Relaxed structures: La2PbS4

A uniaxial stress strained La2PbS4 along [110]. Positive strain is tensile. The atoms and the rest of the lattice relaxed, so that the only stress is the imposed one.

La2PbS4 (I-42d), -3% uniaxial strain along [110], relaxed in PBE (VASP):
{"group": "Fdd2", "cell": {"a": 12.112, "b": 12.784, "c": 8.801}, "sites": [["La", "16b", 0.0591, 0.3037, 0.3751], ["Pb", "8a", 0, 0, 0.5062], ["S", "16b", 0.0466, 0.3763, 0.6895], ["S", "16b", 0.125, 0.0531, 0.8073]]}

La2PbS4 (I-42d), -1.5% uniaxial strain along [110], relaxed in PBE (VASP):
{"group": "Fdd2", "cell": {"a": 12.3, "b": 12.616, "c": 8.793}, "sites": [["La", "16b", 0.0583, 0.3058, 0.3751], ["Pb", "8a", 0, 0, 0.5029], ["S", "16b", 0.0479, 0.3762, 0.6907], ["S", "16b", 0.1245, 0.0508, 0.8077]]}

La2PbS4 (I-42d), +1.5% uniaxial strain along [110], relaxed in PBE (VASP):
{"group": "Fdd2", "cell": {"a": 12.381, "b": 12.674, "c": 8.761}, "sites": [["La", "16b", 0.0578, 0.305, 0.625], ["Pb", "8a", 0, 0, 0.7533], ["S", "16b", 0.0481, 0.3762, 0.9403], ["S", "16b", 0.1242, 0.0514, 0.058]]}

La2PbS4 (I-42d), +3% uniaxial strain along [110], relaxed in PBE (VASP):
{"group": "Fdd2", "cell": {"a": 12.283, "b": 12.862, "c": 8.744}, "sites": [["La", "16b", 0.0583, 0.3022, 0.6251], ["Pb", "8a", 0, 0, 0.7571], ["S", "16b", 0.0467, 0.3762, 0.9387], ["S", "16b", 0.1242, 0.0543, 0.0576]]}

La2PbS4 (I-42d), +3% uniaxial strain along [110], other dimensions held, relaxed in PBE (VASP):
{"group": "Fdd2", "cell": {"a": 12.487, "b": 12.862, "c": 8.778}, "sites": [["La", "16b", 0.0575, 0.3021, 0.6249], ["Pb", "8a", 0, 0, 0.757], ["S", "16b", 0.0483, 0.3757, 0.9378], ["S", "16b", 0.1238, 0.0545, 0.0589]]}
